Computed properties of Ti3Te4 (P63/m)

This crystal was modelled from Nb3Se4 (P63/m) by replacing Nb by Sb, then replacing Se by Te, then replacing Sb by Ti.

How was it computed?
r2SCAN: meta-GGA DFT (our DFT code), gave the structure
HSE06: hybrid DFT (our DFT code), relaxed for itself
PBEsol: plane-wave DFT (GPAW), relaxed for itself

Computing times, on virtual CPUs of a shared AMD EPYC server
Method | k-points | One run
r2SCAN (our DFT code) | 3×3×7 | 65 s on 1 CPU
r2SCAN (VASP) | 3×3×7 | not given
PBEsol (GPAW) | 3×3×7 | not given
rMS-RPBEl (VASP) | 3×3×7 | not given
r2SCAN+SOC (our DFT code) | 3×3×7 | 2.4 min on 8 CPUs
HSE06 (our DFT code) | 3×3×7 | 71 s on 6 CPUs
HSEsol (our DFT code) | 3×3×7 | 63 s on 6 CPUs
One run is the wall time to compute the 14-atom cell from scratch, at fixed geometry with those k-points, plus any analysis of its bands, orbitals and charges, which differs between methods.

HSE06 tends to make a metal's bands too wide and its moments too large, so a GGA is often nearer to measurement. The density of states is a broadened average over interpolated bands, and can be 20% or more from the value at the Fermi level itself.

Where are the atoms?
The crystal is hexagonal (P63/m). Its primitive cell in fractional coordinates:
a, b, c = 10.59, 10.59, 3.855 Å; α, β, γ = 90°, 90°, 120°
Te 0.3333 0.6667 0.25
Te 0.6667 0.3333 0.75
Te 0.3474 0.298 0.25
Te 0.6526 0.702 0.75
Te 0.0494 0.3474 0.75
Te 0.9506 0.6526 0.25
Te 0.702 0.0494 0.25
Te 0.298 0.9506 0.75
Ti 0.4923 0.1306 0.25
Ti 0.5077 0.8694 0.75
Ti 0.3617 0.4923 0.75
Ti 0.6383 0.5077 0.25
Ti 0.8694 0.3617 0.25
Ti 0.1306 0.6383 0.75

What is known of its stability?
At 0 K, LDA in our DFT code finds no imaginary vibration at the zone centre.

What does the calculation predict?
Property | Method and value
Formation energy (eV/atom) | r2SCAN gives −0.858, HSE06 gives −0.847, PBEsol gives −0.796
Volume per atom (Å³) | r2SCAN gives 26.75, HSE06 gives 25.91, PBEsol gives 25.24
Density of states within 0.4 eV of E_F (states/eV per atom) | r2SCAN gives 0.71, HSE06 gives 0.44, PBEsol gives 0.66
Highest phonon at Γ (cm⁻¹) | HSE06 gives 285

It has no band gap in r2SCAN, and the states at the Fermi level are mainly Ti d. It has none in HSE06 or HSEsol either. The machine-learned potential SevenNet-0 has no result, as it relaxes the parent to another structure.